Relaxed structures: InGa4AlAs6

A uniaxial stress strained InGa4AlAs6 along [0001]. Positive strain is tensile. Indices refer to the conventional cell of the ordered crystal (P3m1). The atoms and the rest of the lattice relaxed, so that the only stress is the imposed one.

InGa4AlAs6 (P3m1), relaxed in PBEsol (VASP):
{"group": "P3m1", "cell": {"a": 4.039, "c": 20.035}, "sites": [["Al", "1a", 0, 0, 0.6734], ["As", "1a", 0, 0, 0.204], ["As", "1a", 0, 0, 0.5511], ["As", "1a", 0, 0, 0.8771], ["As", "1c", "2/3", "1/3", 0.0405], ["As", "1c", "2/3", "1/3", 0.3673], ["As", "1c", "2/3", "1/3", 0.7135], ["Ga", "1a", 0, 0, 0.3269], ["Ga", "1a", 0, 0, 0], ["Ga", "1c", "2/3", "1/3", 0.1634], ["Ga", "1c", "2/3", "1/3", 0.8364], ["In", "1c", "2/3", "1/3", 0.4984]]}

InGa4AlAs6 (P3m1), -0.5% uniaxial strain along [0001], relaxed in PBEsol (VASP):
{"group": "P3m1", "cell": {"a": 4.043, "c": 19.937}, "sites": [["Al", "1a", 0, 0, 0.6736], ["As", "1a", 0, 0, 0.2038], ["As", "1a", 0, 0, 0.551], ["As", "1a", 0, 0, 0.8769], ["As", "1c", "2/3", "1/3", 0.0403], ["As", "1c", "2/3", "1/3", 0.3671], ["As", "1c", "2/3", "1/3", 0.7133], ["Ga", "1a", 0, 0, 0.0001], ["Ga", "1a", 0, 0, 0.3271], ["Ga", "1c", "2/3", "1/3", 0.1636], ["Ga", "1c", "2/3", "1/3", 0.8365], ["In", "1c", "2/3", "1/3", 0.4986]]}

InGa4AlAs6 (P3m1), -1% uniaxial strain along [0001], relaxed in PBEsol (VASP):
{"group": "P3m1", "cell": {"a": 4.047, "c": 19.837}, "sites": [["Al", "1a", 0, 0, 0.6737], ["As", "1a", 0, 0, 0.2037], ["As", "1a", 0, 0, 0.5508], ["As", "1a", 0, 0, 0.8768], ["As", "1c", "2/3", "1/3", 0.0402], ["As", "1c", "2/3", "1/3", 0.367], ["As", "1c", "2/3", "1/3", 0.7131], ["Ga", "1a", 0, 0, 0.0002], ["Ga", "1a", 0, 0, 0.3273], ["Ga", "1c", "2/3", "1/3", 0.1637], ["Ga", "1c", "2/3", "1/3", 0.8366], ["In", "1c", "2/3", "1/3", 0.4987]]}

InGa4AlAs6 (P3m1), -1.5% uniaxial strain along [0001], relaxed in PBEsol (VASP):
{"group": "P3m1", "cell": {"a": 4.051, "c": 19.737}, "sites": [["Al", "1a", 0, 0, 0.6739], ["As", "1a", 0, 0, 0.2036], ["As", "1a", 0, 0, 0.5507], ["As", "1a", 0, 0, 0.8766], ["As", "1c", "2/3", "1/3", 0.0401], ["As", "1c", "2/3", "1/3", 0.3669], ["As", "1c", "2/3", "1/3", 0.7129], ["Ga", "1a", 0, 0, 0.0004], ["Ga", "1a", 0, 0, 0.3275], ["Ga", "1c", "2/3", "1/3", 0.1639], ["Ga", "1c", "2/3", "1/3", 0.8368], ["In", "1c", "2/3", "1/3", 0.4989]]}

InGa4AlAs6 (P3m1), -1.5% uniaxial strain along [0001], other dimensions held, relaxed in PBEsol (VASP):
{"group": "P3m1", "cell": {"a": 4.04, "c": 19.737}, "sites": [["Al", "1a", 0, 0, 0.6739], ["As", "1a", 0, 0, 0.2036], ["As", "1a", 0, 0, 0.5508], ["As", "1a", 0, 0, 0.8767], ["As", "1c", "2/3", "1/3", 0.0401], ["As", "1c", "2/3", "1/3", 0.3669], ["As", "1c", "2/3", "1/3", 0.713], ["Ga", "1a", 0, 0, 0.0003], ["Ga", "1a", 0, 0, 0.3274], ["Ga", "1c", "2/3", "1/3", 0.1638], ["Ga", "1c", "2/3", "1/3", 0.8367], ["In", "1c", "2/3", "1/3", 0.4987]]}
